Tl6MoO12 (R-3)

Tl6MoO12 was built from La6WO12 (R-3) by replacing La by Tl, then replacing W by Mo.

Method
The geometry is from r2SCAN (our DFT code, 500 eV cutoff) under symmetry constraints. Single-point runs followed with the hybrid HSE06 (VASP). Values from PBEsol (our DFT code) follow a separate relaxation.

Computing times, on virtual CPUs of a shared Intel Xeon server
Method | k-points | One run
r2SCAN (our DFT code) | 4×4×4 | 2.1 min on 1 CPU
PBEsol (our DFT code) | 4×4×4 | 79 s on 1 CPU
SCAN+rVV10 (VASP) | 4×4×4 | not given
r2SCAN+rVV10 (our DFT code) | 4×4×4 | 77 s on 1 CPU
revPBE0 (our DFT code) | 3×3×3 | 2.9 min on 2 CPUs
HSE06 (VASP) | 3×3×3 | not given
One run is the wall time to compute the 19-atom cell from scratch, at fixed geometry with those k-points, plus any analysis of its bands, orbitals and charges, which differs between methods. Semilocal runs correct the energies, forces and stresses of revPBE0 (our DFT code) and HSE06 (VASP) for a coarse k-mesh, and a single run's time leaves them out.

A machine-learned potential finds that this structure, once disturbed, distorts and gains at least 6 meV per atom. Spin-orbit coupling is left out of the properties listed below, though the crystal holds Tl. The HSE06 k-mesh is coarse, which can put its gap about 0.1 eV off.

Structure
data_Tl6MoO12
_symmetry_space_group_name_H-M 'R-3'
_symmetry_Int_Tables_number 148
_cell_length_a 9.761
_cell_length_b 9.761
_cell_length_c 9.398
_cell_angle_alpha 90
_cell_angle_beta 90
_cell_angle_gamma 120
loop_
_atom_site_label
_atom_site_fract_x
_atom_site_fract_y
_atom_site_fract_z
O1 0.1108 0.4642 0.0637
O2 0.175 0.15 0.1138
Tl1 0.2913 0.4106 0.0147
Mo1 0 0 0

Properties
Property | r2SCAN | HSE06 | PBEsol
Band gap (eV) | 0.65 | 1.46 | 0.31
Formation energy (eV/atom) | −1.046 | n/a | −0.975
Volume per atom (Å³) | 13.60 | n/a | 13.56
Bulk modulus (GPa) | n/a | n/a | 132
Harmonic-mean electron mass (m_e) | 0.179 | n/a | 0.165
Harmonic-mean hole mass (m_e) | 3.03 | n/a | 3.20

In r2SCAN the gap is nearly direct; the valence edge is mainly O p; the conduction edge is mainly Tl s, O p and O s. revPBE0 typically makes a semiconductor's gap 0.6 eV too wide. The hybrid revPBE0 in our DFT code disagrees on the band gap, giving 2.18 eV.

Stability
At 0 K, r2SCAN finds it unstable, with imaginary vibration at the zone centre (down to 83i cm⁻¹).